Relaxed structures: Ti12RuSi23

A second Ru atom was put on Si sites at different distances from the first, in Ru-doped TiSi2. All runs used one cell of 36 atoms, in which the atoms and the lattice relaxed.

Ti12RuSi23 (P2), relaxed in r2SCAN:
{"group": "P2", "cell": {"a": 8.326, "b": 8.206, "c": 8.413, "beta": 118.46}, "sites": [["Ru", "1a", 0, 0.0444, 0], ["Si", "1a", 0, 0.3834, 0], ["Si", "1b", 0, 0.1621, 0.5], ["Si", "1b", 0, 0.8389, 0.5], ["Si", "1c", 0.5, 0.3402, 0], ["Si", "1c", 0.5, 0.6633, 0], ["Si", "1d", 0.5, 0.5884, 0.5], ["Si", "1d", 0.5, 0.9138, 0.5], ["Si", "2e", 0.1648, 0.9186, 0.8335], ["Si", "2e", 0.1672, 0.341, 0.3348], ["Si", "2e", 0.1675, 0.5889, 0.831], ["Si", "2e", 0.1675, 0.6622, 0.3379], ["Si", "2e", 0.3209, 0.1659, 0.1649], ["Si", "2e", 0.3288, 0.8448, 0.1662], ["Si", "2e", 0.3359, 0.4136, 0.667], ["Si", "2e", 0.3391, 0.0911, 0.672], ["Ti", "1a", 0, 0.7391, 0], ["Ti", "1b", 0, 0.5006, 0.5], ["Ti", "1c", 0.5, 0.0013, 0], ["Ti", "1d", 0.5, 0.2505, 0.5], ["Ti", "2e", 0.1663, 0.2495, 0.8316], ["Ti", "2e", 0.1721, 0.0052, 0.3448], ["Ti", "2e", 0.3309, 0.5042, 0.1647], ["Ti", "2e", 0.3359, 0.7522, 0.6694]]}

Ti12RuSi23 (P2), relaxed in PBEsol:
{"group": "P2", "cell": {"a": 8.293, "b": 8.156, "c": 8.376, "beta": 118.33}, "sites": [["Ru", "1a", 0, 0.048, 0], ["Si", "1a", 0, 0.3871, 0], ["Si", "1b", 0, 0.1636, 0.5], ["Si", "1b", 0, 0.8379, 0.5], ["Si", "1c", 0.5, 0.3384, 0], ["Si", "1c", 0.5, 0.6644, 0], ["Si", "1d", 0.5, 0.5872, 0.5], ["Si", "1d", 0.5, 0.9149, 0.5], ["Si", "2e", 0.1649, 0.9184, 0.8334], ["Si", "2e", 0.1669, 0.5869, 0.8316], ["Si", "2e", 0.1673, 0.34, 0.3352], ["Si", "2e", 0.1675, 0.664, 0.3373], ["Si", "2e", 0.322, 0.1665, 0.1656], ["Si", "2e", 0.3303, 0.8425, 0.1666], ["Si", "2e", 0.3355, 0.4147, 0.6671], ["Si", "2e", 0.3385, 0.0896, 0.6715], ["Ti", "1a", 0, 0.7418, 0], ["Ti", "1b", 0, 0.5011, 0.5], ["Ti", "1c", 0.5, 0.0013, 0], ["Ti", "1d", 0.5, 0.2508, 0.5], ["Ti", "2e", 0.1659, 0.2486, 0.8323], ["Ti", "2e", 0.1718, 0.005, 0.3438], ["Ti", "2e", 0.3313, 0.5037, 0.165], ["Ti", "2e", 0.3353, 0.7519, 0.6692]]}

Ti12RuSi23 (P2), relaxed in r2SCAN+D3(BJ)-ATM:
{"group": "P2", "cell": {"a": 8.291, "b": 8.163, "c": 8.379, "beta": 118.4}, "sites": [["Ru", "1a", 0, 0.0451, 0], ["Si", "1a", 0, 0.3841, 0], ["Si", "1b", 0, 0.1624, 0.5], ["Si", "1b", 0, 0.8386, 0.5], ["Si", "1c", 0.5, 0.34, 0], ["Si", "1c", 0.5, 0.6636, 0], ["Si", "1d", 0.5, 0.5882, 0.5], ["Si", "1d", 0.5, 0.9138, 0.5], ["Si", "2e", 0.165, 0.9181, 0.8331], ["Si", "2e", 0.1672, 0.3409, 0.3348], ["Si", "2e", 0.1675, 0.5885, 0.831], ["Si", "2e", 0.1675, 0.6626, 0.3378], ["Si", "2e", 0.3216, 0.1662, 0.1652], ["Si", "2e", 0.329, 0.8447, 0.1662], ["Si", "2e", 0.3358, 0.4137, 0.667], ["Si", "2e", 0.3389, 0.0908, 0.6718], ["Ti", "1a", 0, 0.7391, 0], ["Ti", "1b", 0, 0.5006, 0.5], ["Ti", "1c", 0.5, 0.0014, 0], ["Ti", "1d", 0.5, 0.2506, 0.5], ["Ti", "2e", 0.1662, 0.2493, 0.8317], ["Ti", "2e", 0.172, 0.0051, 0.3445], ["Ti", "2e", 0.3309, 0.5042, 0.1647], ["Ti", "2e", 0.3359, 0.7521, 0.6694]]}

Ti6RuSi11 (P1), close pair, relaxed in r2SCAN:
36
Lattice="-0.0106 8.1797 -0.009 7.1701 -0.014 4.2383 7.2469 -0.0046 -4.367" pbc="T T T"
Si 7.305 1.332 -4.292
Ti 7.247 4.089 -4.338
Si 7.264 6.874 -4.341
Ru 8.465 0.406 -2.244
Ti 6.012 2.027 -2.205
Si 8.455 3.031 -2.21
Si 6.006 4.817 -2.205
Ti 8.432 6.043 -2.209
Si 6.056 7.501 -2.207
Ti 2.441 0.023 -0.074
Ti 12.026 -0.003 -0.109
Si 4.812 1.294 -0.073
Ru 9.573 1.619 -0.069
Si 7.208 2.744 -0.055
Si 11.971 2.703 -0.116
Ti 4.807 4.077 -0.071
Ti 9.595 4.162 -0.115
Si 12.021 5.387 -0.118
Si 4.797 6.852 -0.063
Si 9.572 7.173 -0.113
Ti 7.16 0.036 0.013
Si 2.42 2.787 -0.044
Si 2.419 5.414 -0.045
Si 7.167 5.403 -0.042
Si 10.733 0.692 1.978
Ti 3.631 1.992 2.04
Si 10.764 3.33 2.018
Ti 10.78 6.115 2.014
Si 5.979 0.735 2.126
Ti 8.35 2.005 2.127
Si 5.983 3.356 2.106
Si 3.614 4.805 2.086
Si 8.361 4.795 2.089
Ti 5.974 6.131 2.115
Si 8.361 7.421 2.088
Si 3.572 7.464 2.098

Ti6RuSi11 (P1), close pair, relaxed in PBEsol:
36
Lattice="0.0068 8.1388 -0.0133 7.1308 -0.001 4.2621 7.1669 0.0131 -4.3233" pbc="T T T"
Si 7.221 1.353 -4.292
Ti 7.167 4.081 -4.319
Si 7.172 6.827 -4.324
Ti 5.978 2.02 -2.195
Si 8.381 3.196 -2.195
Si 5.974 4.793 -2.177
Ti 8.353 6.103 -2.183
Si 6.006 7.472 -2.17
Si 10.711 7.483 -2.184
Ru 8.352 0.557 -2.148
Si 4.778 1.307 -0.057
Ru 9.532 1.498 -0.076
Si 7.179 2.709 -0.055
Si 11.884 2.72 -0.07
Ti 9.537 4.09 -0.057
Si 11.916 5.399 -0.063
Ti 2.394 0.022 -0.021
Ti 11.905 0.034 -0.031
Si 2.397 2.757 -0.047
Ti 4.78 4.073 -0.044
Si 2.393 5.41 -0.028
Si 7.14 5.396 -0.02
Si 4.768 6.814 -0.028
Si 9.509 6.997 -0.045
Ti 7.106 0.015 0.054
Ti 3.61 2.025 2.043
Si 10.662 0.7 2.066
Ti 8.322 2.019 2.118
Si 5.954 3.366 2.112
Si 10.717 3.365 2.084
Si 3.582 4.783 2.103
Si 8.33 4.769 2.112
Ti 5.942 6.106 2.128
Ti 10.722 6.111 2.079
Si 8.326 7.421 2.131
Si 5.938 0.733 2.154

Ti6RuSi11 (started in P1), close pair, relaxed in r2SCAN+D3(BJ)-ATM:
{"group": "P-1", "cell": {"a": 8.138, "b": 8.296, "c": 8.423, "alpha": 61.72, "beta": 89.96, "gamma": 89.82}, "sites": [["Ru", "2i", 0.0726, 0.3338, 0.0872], ["Si", "2i", 0.0343, 0.6696, 0.4127], ["Si", "2i", 0.0389, 0.9881, 0.754], ["Si", "2i", 0.2078, 0.1702, 0.9179], ["Si", "2i", 0.2116, 0.4988, 0.2509], ["Si", "2i", 0.2159, 0.8345, 0.5796], ["Si", "2i", 0.2498, 0.6627, 0.9166], ["Si", "2i", 0.2843, 0.0053, 0.248], ["Si", "2i", 0.2869, 0.3322, 0.5845], ["Si", "2i", 0.4623, 0.1662, 0.4202], ["Si", "2i", 0.4628, 0.5008, 0.7445], ["Si", "2i", 0.4641, 0.8337, 0.0848], ["Ti", "2i", 0.1198, 0.5056, 0.738], ["Ti", "2i", 0.1219, 0.1637, 0.4245], ["Ti", "2i", 0.1232, 0.8341, 0.084], ["Ti", "2i", 0.3742, 0.6691, 0.4135], ["Ti", "2i", 0.3755, 0.996, 0.7533], ["Ti", "2i", 0.3847, 0.3368, 0.0812]]}

Ti6RuSi11 (P1), middle pair, relaxed in r2SCAN:
36
Lattice="-0.0247 8.2018 -0.0138 7.1767 -0.029 4.3143 7.1715 -0.0145 -4.306" pbc="T T T"
Ti 7.146 4.107 -4.303
Si 7.17 6.877 -4.3
Ru 8.388 0.647 -2.362
Ti 5.967 2.058 -2.154
Si 8.388 3.248 -2.153
Ti 3.577 6.169 -2.151
Si 6.044 7.532 -2.168
Ti 10.76 2.008 -2.095
Si 3.52 3.401 -2.121
Si 5.959 4.844 -2.139
Si 10.736 4.796 -2.15
Ti 8.364 6.104 -2.146
Si 10.685 7.466 -2.122
Ti 2.42 8.181 -0.095
Ti 11.973 -0.034 0.02
Si 9.49 1.267 -0.045
Si 4.76 1.368 -0.029
Ru 2.35 2.526 0.044
Si 7.168 2.758 -0.018
Si 11.935 2.766 0.041
Ti 4.766 4.076 0.002
Ti 9.55 4.09 0.008
Si 2.396 5.233 -0.017
Si 7.162 5.434 0.016
Si 11.927 5.391 0.013
Si 4.787 6.886 0.011
Si 9.546 6.851 0.017
Ti 7.16 0.006 0.055
Si 10.764 0.747 2.122
Ti 8.356 2.052 2.102
Si 8.34 7.455 2.138
Si 5.977 0.7 2.188
Si 5.977 3.363 2.151
Si 8.356 4.803 2.156
Ti 5.957 6.154 2.171
Si 7.183 1.416 4.296

Ti6RuSi11 (P1), middle pair, relaxed in PBEsol:
36
Lattice="-0.0205 8.1512 -0.0028 7.1414 -0.0196 4.3081 7.1304 -0.0166 -4.2901" pbc="T T T"
Ti 7.114 4.061 -4.282
Ru 8.355 0.674 -2.322
Si 6.018 7.491 -2.155
Ti 5.945 2.041 -2.142
Ti 10.7 2 -2.082
Si 8.345 3.266 -2.129
Si 3.503 3.381 -2.103
Si 5.934 4.795 -2.125
Si 10.68 4.763 -2.126
Ti 3.559 6.125 -2.137
Ti 8.319 6.085 -2.129
Si 10.633 7.431 -2.109
Ti 2.398 8.139 -0.078
Si 9.444 1.275 -0.028
Si 4.732 1.367 -0.023
Si 7.131 2.736 -0.002
Ti 4.736 4.052 0.01
Ti 9.503 4.07 0.027
Si 2.381 5.231 -0.005
Si 7.125 5.413 0.023
Si 11.872 5.371 0.028
Si -0.003 6.818 0.003
Si 4.757 6.832 0.015
Si 9.501 6.799 0.032
Ti 11.889 8.116 0.019
Ti 7.123 0.011 0.052
Ru 2.335 2.535 0.054
Si 11.869 2.738 0.055
Si 10.717 0.726 2.122
Ti 8.318 2.043 2.113
Si 8.301 7.429 2.146
Si 5.941 0.691 2.177
Si 5.944 3.358 2.157
Si 8.312 4.773 2.162
Ti 5.926 6.121 2.169
Si 7.146 1.393 4.289

Ti6RuSi11 (P1), middle pair, relaxed in r2SCAN+D3(BJ)-ATM:
36
Lattice="-0.0239 8.1584 -0.0116 7.1462 -0.0272 4.3002 7.1407 -0.015 -4.2914" pbc="T T T"
Ti 7.117 4.083 -4.287
Si 7.139 6.839 -4.286
Ru 8.353 0.645 -2.346
Si 6.013 7.488 -2.158
Ti 5.943 2.046 -2.146
Ti 10.715 1.997 -2.088
Si 8.351 3.242 -2.141
Si 3.509 3.385 -2.115
Si 5.934 4.815 -2.131
Si 10.691 4.768 -2.14
Ti 3.562 6.136 -2.143
Ti 8.328 6.074 -2.138
Si 10.645 7.425 -2.116
Ti 2.408 8.138 -0.091
Ti 11.921 -0.034 0.02
Si 9.453 1.266 -0.039
Si 4.742 1.359 -0.027
Ru 2.34 2.52 0.045
Si 7.137 2.743 -0.015
Si 11.884 2.748 0.042
Ti 4.746 4.054 0.003
Ti 9.509 4.07 0.01
Si 2.386 5.218 -0.016
Si 7.131 5.407 0.017
Si 11.878 5.364 0.014
Si 4.766 6.846 0.011
Si 9.505 6.815 0.017
Ti 7.129 0.007 0.052
Si 10.719 0.741 2.116
Ti 8.321 2.043 2.099
Si 5.952 3.348 2.146
Si 8.305 7.419 2.132
Si 5.95 0.694 2.178
Si 8.321 4.778 2.15
Ti 5.932 6.121 2.164
Si 7.147 1.403 4.28

Ti6RuSi11 (P1), far pair, relaxed in r2SCAN:
36
Lattice="0.0342 8.1982 0.0549 7.1385 0.058 4.2107 7.2502 -0.0003 -4.3976" pbc="T T T"
Ti 7.255 4.126 -4.353
Si 7.319 1.328 -4.304
Si 7.312 6.872 -4.326
Ti 6.049 2.02 -2.192
Si 8.438 3.105 -2.226
Si 6.029 4.825 -2.204
Ti 8.421 6.025 -2.187
Si 6.124 7.507 -2.173
Ru 8.454 0.453 -2.142
Si 12.015 5.449 -0.183
Ti 2.423 0.151 -0.065
Si 9.535 1.445 -0.136
Si 11.986 2.826 -0.143
Ti 4.796 4.157 -0.059
Ti 9.606 4.191 -0.135
Ru 2.392 5.725 -0.109
Si 9.58 6.977 -0.132
Ti 12.035 8.24 -0.105
Ti 7.139 0.03 0.028
Si 4.815 1.352 -0.047
Si 7.221 2.817 -0.05
Si 2.406 3.071 -0.025
Si 7.184 5.438 -0.019
Si 4.754 6.866 -0.022
Ti 10.846 6.207 1.93
Si 10.799 0.797 1.979
Si 10.761 3.42 2.01
Si 5.97 0.786 2.141
Ti 8.378 2.045 2.094
Ti 3.59 2.051 2.103
Si 5.997 3.41 2.104
Si 3.526 4.848 2.052
Si 8.448 4.792 2.096
Ti 5.983 6.193 2.12
Si 3.57 7.504 2.128
Si 8.438 7.458 2.145

Ti6RuSi11 (P1), far pair, relaxed in PBEsol:
36
Lattice="0.0308 8.146 0.046 7.0954 0.0504 4.2046 7.204 0.0016 -4.3872" pbc="T T T"
Ti 7.218 4.11 -4.353
Si 7.281 1.341 -4.304
Si 7.258 6.826 -4.328
Ru 8.395 0.47 -2.151
Ti 6.018 1.997 -2.192
Si 8.381 3.13 -2.223
Si 5.998 4.777 -2.201
Ti 8.369 6.011 -2.183
Si 6.073 7.456 -2.171
Si 11.937 5.421 -0.178
Ti 2.406 0.125 -0.068
Si 9.478 1.427 -0.128
Si 7.167 2.792 -0.051
Si 11.917 2.789 -0.143
Ti 4.757 4.139 -0.059
Ti 9.545 4.153 -0.13
Ru 2.38 5.667 -0.099
Si 9.524 6.911 -0.122
Ti 11.96 8.183 -0.111
Ti 7.099 0.032 0.017
Si 4.777 1.36 -0.049
Si 2.394 3.007 -0.027
Si 7.139 5.419 -0.026
Si 4.733 6.826 -0.034
Ti 10.771 6.154 1.937
Si 10.731 0.768 1.98
Si 10.703 3.395 2.005
Si 5.933 0.765 2.132
Ti 3.557 2.025 2.103
Ti 8.325 2.034 2.084
Si 5.953 3.398 2.097
Si 3.493 4.794 2.054
Si 8.393 4.76 2.083
Ti 5.941 6.149 2.111
Si 8.377 7.422 2.122
Si 3.548 7.455 2.123

Ti6RuSi11 (P1), far pair, relaxed in r2SCAN+D3(BJ)-ATM:
36
Lattice="0.0319 8.1549 0.0489 7.1045 0.0529 4.1951 7.2184 0.0009 -4.3862" pbc="T T T"
Si 7.284 1.332 -4.301
Ti 7.224 4.111 -4.346
Si 7.276 6.844 -4.316
Ti 6.022 2.008 -2.191
Si 8.4 3.1 -2.225
Si 6.002 4.796 -2.201
Ti 8.381 5.995 -2.184
Si 6.084 7.464 -2.17
Ru 8.41 0.451 -2.147
Si 11.957 5.42 -0.186
Ti 2.412 0.15 -0.069
Si 4.792 1.348 -0.051
Si 9.492 1.433 -0.14
Si 7.187 2.801 -0.055
Si 11.932 2.807 -0.149
Ti 4.774 4.136 -0.061
Ti 9.562 4.164 -0.137
Ru 2.384 5.692 -0.103
Si 9.536 6.935 -0.135
Ti 11.977 8.195 -0.117
Ti 7.107 0.029 0.022
Si 2.396 3.045 -0.027
Si 7.151 5.411 -0.025
Si 4.742 6.835 -0.032
Ti 10.791 6.167 1.922
Si 10.748 0.784 1.968
Si 10.713 3.395 1.999
Si 3.51 4.81 2.049
Si 5.942 0.776 2.129
Ti 3.57 2.032 2.093
Ti 8.338 2.033 2.081
Si 5.967 3.39 2.092
Si 8.408 4.764 2.083
Ti 5.954 6.156 2.109
Si 8.395 7.416 2.127
Si 3.548 7.453 2.112
